Trigonal Cs3KAc4Cl16 from first principles

This crystal was modelled from KAcCl4 (P4/mmm) by rearranging the K and Ac atoms into a pattern of space group Fd-3m, then replacing 75% of the K by Cs in an ordered pattern.

HSE06: hybrid DFT (VASP), gave the structure
r2SCAN: meta-GGA DFT (VASP), relaxed for itself
PET-MAD-S 1.6: machine-learned potential, relaxed for itself
PBEsol: plane-wave DFT (VASP), relaxed for itself

Computing times, on virtual CPUs of a shared Intel Xeon server
Method | k-points | One run
HSE06 (VASP) | 2×2×2 | 15 min on 16 CPUs
PBEsol (VASP) | 3×3×3 | 7.2 min on 2 CPUs
r2SCAN (VASP) | 3×3×3 | 5.1 min on 8 CPUs
PET-MAD-S 1.6 | n/a | under 1 s on 1 CPU
One run is the wall time to compute the 24-atom cell from scratch, at fixed geometry with those k-points, plus any analysis of its bands, orbitals and charges, which differs between methods. Semilocal runs correct the energies, forces and stresses of HSE06 (VASP) for a coarse k-mesh, and a single run's time leaves them out.

Spin-orbit coupling is left out of the properties listed below, though the crystal holds Ac. The HSE06 k-mesh is coarse, which can put its gap about 0.05 eV off.

The crystal is trigonal, R-3m (No. 166, hexagonal axes), with a = 10.458 Å, c = 25.892 Å. Its sites are Cl 18h (0.2940, 0.1470, 0.0518), 18h (0.1498, 0.2996, 0.1976), 6c (0, 0, 0.3845), 6c (0, 0, 0.1260); Cs 9e (0, 1/2, 0); K 3b (0, 0, 1/2); Ac 3a (0, 0, 0), 9d (0, 1/2, 1/2). Cs has 8 Cl at 3.30 to 3.53 Å; K has 8 Cl at 2.99 to 3.42 Å; Ac has 8 Cl at 2.98 to 3.26 Å.

At 0 K, PET-MAD-S 1.6 finds no imaginary vibration at the zone centre.

Property | HSE06 | r2SCAN | PET-MAD-S 1.6 | PBEsol
Band gap (eV) | 5.04 | 4.23 | n/a | 3.68
Formation energy (eV/atom) | −2.447 | −2.611 | −2.570 | −2.331
Volume per atom (Å³) | 34.06 | 33.83 | 33.63 | 32.51
Bulk modulus (GPa) | n/a | n/a | 26 | n/a
Harmonic-mean electron mass (m_e) | n/a | 1.039 | n/a | 0.949

In HSE06 the gap is direct in this ordered cell; the valence edge is mainly Cl p; the conduction edge is mainly Ac d.